Relaxed structures: V2O3

In V2O3, one V atom in 16 was replaced by Fe, In or Sb. All runs used one cell of 40 atoms, in which the atoms and the lattice relaxed.

Fe substituting for V in V2O3 (R-3c), 1 in 16, spin-polarized, relaxed in r2SCAN:
{"group": "R3", "cell": {"a": 9.959, "c": 13.941}, "sites": [["Fe", "3a", 0, 0, 0.6485], ["O", "9b", 0.0012, 0.6557, 0.25], ["O", "9b", 0.0018, 0.3443, 0.7484], ["O", "9b", 0.0031, 0.8398, 0.7502], ["O", "9b", 0.0111, 0.8345, 0.0853], ["O", "9b", 0.016, 0.1878, 0.5826], ["O", "9b", 0.1567, 0.0016, 0.2529], ["O", "9b", 0.1664, 0.6794, 0.0858], ["O", "9b", 0.1688, 0.4952, 0.5812], ["V", "3a", 0, 0, 0.156], ["V", "3a", 0, 0, 0.3513], ["V", "3a", 0, 0, 0.8388], ["V", "9b", 0.0017, 0.4966, 0.8489], ["V", "9b", 0.0035, 0.5041, 0.6528], ["V", "9b", 0.1681, 0.3389, 0.4841], ["V", "9b", 0.1686, 0.829, 0.6796]]}

Fe substituting for V in V2O3 (R-3c), 1 in 16, spin-polarized, relaxed in PBEsol (doubtful):
{"group": "R3", "cell": {"a": 9.544, "c": 14.253}, "sites": [["Fe", "3a", 0, 0, 0.6574], ["O", "9b", 0.0017, 0.8353, 0.7543], ["O", "9b", 0.0025, 0.6718, 0.5844], ["O", "9b", 0.0033, 0.1743, 0.5816], ["O", "9b", 0.0034, 0.8327, 0.083], ["O", "9b", 0.0049, 0.3345, 0.0826], ["O", "9b", 0.1628, 0.001, 0.2493], ["O", "9b", 0.166, 0.495, 0.5834], ["O", "9b", 0.1668, 0.6704, 0.0831], ["V", "3a", 0, 0, 0.159], ["V", "3a", 0, 0, 0.3392], ["V", "3a", 0, 0, 0.84], ["V", "9b", 0, 0.5005, 0.6598], ["V", "9b", 0.0009, 0.5008, 0.1601], ["V", "9b", 0.0032, 0.5015, 0.3403], ["V", "9b", 0.1663, 0.3337, 0.173]]}

Sb substituting for V in V2O3 (R-3c), 1 in 16, spin-polarized, relaxed in r2SCAN:
{"group": "R3", "cell": {"a": 10.098, "c": 13.922}, "sites": [["O", "9b", 0.0067, 0.8482, 0.7442], ["O", "9b", 0.0068, 0.3494, 0.7497], ["O", "9b", 0.0097, 0.8369, 0.086], ["O", "9b", 0.0128, 0.6771, 0.5837], ["O", "9b", 0.0154, 0.2091, 0.581], ["O", "9b", 0.1543, 0.0028, 0.2561], ["O", "9b", 0.1651, 0.6791, 0.0901], ["O", "9b", 0.1677, 0.0052, 0.9148], ["Sb", "3a", 0, 0, 0.6336], ["V", "3a", 0, 0, 0.1593], ["V", "3a", 0, 0, 0.3556], ["V", "3a", 0, 0, 0.8448], ["V", "9b", 0.0036, 0.5046, 0.6535], ["V", "9b", 0.012, 0.5049, 0.848], ["V", "9b", 0.1713, 0.3436, 0.4825], ["V", "9b", 0.1715, 0.3476, 0.6793]]}

Sb substituting for V in V2O3 (R-3c), 1 in 16, spin-polarized, relaxed in PBEsol (doubtful):
{"group": "R3", "cell": {"a": 9.753, "c": 14.142}, "sites": [["O", "9b", 0.0017, 0.1633, 0.9142], ["O", "9b", 0.003, 0.3419, 0.7511], ["O", "9b", 0.0042, 0.839, 0.085], ["O", "9b", 0.0077, 0.6742, 0.5842], ["O", "9b", 0.01, 0.2072, 0.5795], ["O", "9b", 0.0148, 0.8454, 0.7469], ["O", "9b", 0.1613, 0.0045, 0.2555], ["O", "9b", 0.1623, 0.6728, 0.0882], ["Sb", "3a", 0, 0, 0.6344], ["V", "3a", 0, 0, 0.1666], ["V", "3a", 0, 0, 0.3478], ["V", "3a", 0, 0, 0.8387], ["V", "9b", 0.0041, 0.504, 0.6617], ["V", "9b", 0.015, 0.5088, 0.8422], ["V", "9b", 0.1722, 0.3542, 0.6734], ["V", "9b", 0.1725, 0.823, 0.4888]]}
